Relaxed structures: FePd

Hydrostatic pressure was applied to FePd. The atoms and the lattice relaxed at each pressure.

FePd (Pm-3m), at 1.5 GPa, spin-polarized, not the ground state, relaxed in PBEsol (our DFT code):
{"group": "Pm-3m", "cell": {"a": 2.992}, "sites": [["Fe", "1a", 0, 0, 0], ["Pd", "1b", 0.5, 0.5, 0.5]]}

FePd (Pm-3m), at 1.5 GPa, spin-polarized, not the ground state, relaxed in LDA (GPAW):
{"group": "Pm-3m", "cell": {"a": 2.959}, "sites": [["Fe", "1a", 0, 0, 0], ["Pd", "1b", 0.5, 0.5, 0.5]]}

FePd (Pm-3m), at 1.5 GPa, spin-polarized, not the ground state, relaxed in r2SCAN (VASP):
{"group": "Pm-3m", "cell": {"a": 3.031}, "sites": [["Fe", "1a", 0, 0, 0], ["Pd", "1b", 0.5, 0.5, 0.5]]}

FePd (Pm-3m), at 3 GPa, spin-polarized, not the ground state, relaxed in PBEsol (our DFT code):
{"group": "Pm-3m", "cell": {"a": 2.984}, "sites": [["Fe", "1a", 0, 0, 0], ["Pd", "1b", 0.5, 0.5, 0.5]]}

FePd (Pm-3m), at 3 GPa, spin-polarized, not the ground state, relaxed in LDA (GPAW):
{"group": "Pm-3m", "cell": {"a": 2.952}, "sites": [["Fe", "1a", 0, 0, 0], ["Pd", "1b", 0.5, 0.5, 0.5]]}

FePd (Pm-3m), at 3 GPa, spin-polarized, not the ground state, relaxed in r2SCAN (VASP):
{"group": "Pm-3m", "cell": {"a": 3.022}, "sites": [["Fe", "1a", 0, 0, 0], ["Pd", "1b", 0.5, 0.5, 0.5]]}

FePd (Pm-3m), at 4.5 GPa, spin-polarized, not the ground state, relaxed in PBEsol (our DFT code):
{"group": "Pm-3m", "cell": {"a": 2.977}, "sites": [["Fe", "1a", 0, 0, 0], ["Pd", "1b", 0.5, 0.5, 0.5]]}

FePd (Pm-3m), at 4.5 GPa, spin-polarized, not the ground state, relaxed in LDA (GPAW):
{"group": "Pm-3m", "cell": {"a": 2.945}, "sites": [["Fe", "1a", 0, 0, 0], ["Pd", "1b", 0.5, 0.5, 0.5]]}

FePd (Pm-3m), at 4.5 GPa, spin-polarized, not the ground state, relaxed in r2SCAN (VASP):
{"group": "Pm-3m", "cell": {"a": 3.014}, "sites": [["Fe", "1a", 0, 0, 0], ["Pd", "1b", 0.5, 0.5, 0.5]]}
